LaCdPO (R-3m)

This crystal was modelled from LaZnPO (R-3m) by replacing Zn by Cd.

Structure relaxed by r2SCAN in the program VASP. Also run on that structure: the hybrid HSE06 (VASP). Relaxed separately: PBEsol (VASP) and the machine-learned potential MACE-MPA-0.

Computing times, on virtual CPUs of a shared Intel Xeon server
Method | k-points | One run
r2SCAN (VASP) | 10×10×10 | 4.3 min on 16 CPUs
PBEsol (VASP) | 10×10×10 | 3.4 min on 4 CPUs
mBEEF (VASP) | 10×10×10 | 10 min on 6 CPUs
sX-LDA (VASP) | 4×4×4 | 17 min on 16 CPUs
HSE06 (VASP) | 4×4×4 | 12 min on 16 CPUs
MACE-MPA-0 | n/a | under 1 s on 1 CPU
One run is the wall time to compute the 8-atom cell from scratch, at fixed geometry with those k-points, plus any analysis of its bands, orbitals and charges, which differs between methods. Semilocal runs correct the energies, forces and stresses of sX-LDA (VASP) and HSE06 (VASP) for a coarse k-mesh, and a single run's time leaves them out.

The formation energy's elemental references include orthorhombic P. The HSE06 k-mesh is coarse, which can put its gap about 0.1 eV off.

The crystal is trigonal (R-3m). Its primitive cell in extended XYZ format, in Å:
8
Lattice="-4.1925 0 0 2.0962 -3.6308 0 2.0962 1.2103 10.7317" pbc="T T T"
O 0 0 6.227
O 0 -2.421 4.504
P -2.096 -1.21 1.851
P 2.096 -1.21 8.881
Cd 0 0 9.738
Cd 0 -2.421 0.994
La 0 0 3.886
La 0 -2.421 6.845

La has 4 O at 2.34 to 2.50 and 3 P at 3.16 Å.

At 0 K, MACE-MPA-0 finds no imaginary vibration in a supercell of 32 atoms.

Band gap (eV): r2SCAN gives 1.61, HSE06 gives 2.14, PBEsol gives 1.28
Formation energy (eV/atom): r2SCAN gives −2.019, PBEsol gives −1.838, MACE-MPA-0 gives −1.884
Volume per atom (Å³): r2SCAN gives 20.42, PBEsol gives 19.74, MACE-MPA-0 gives 20.39
Bulk modulus (GPa): MACE-MPA-0 gives 94
Harmonic-mean electron mass (m_e): r2SCAN gives 0.565, HSE06 gives 0.477
Harmonic-mean hole mass (m_e): r2SCAN gives 0.47, HSE06 gives 0.43

In r2SCAN the gap is indirect; the valence edge is mainly P p. mBJ in the program VASP has no result, as it failed a test of convergence.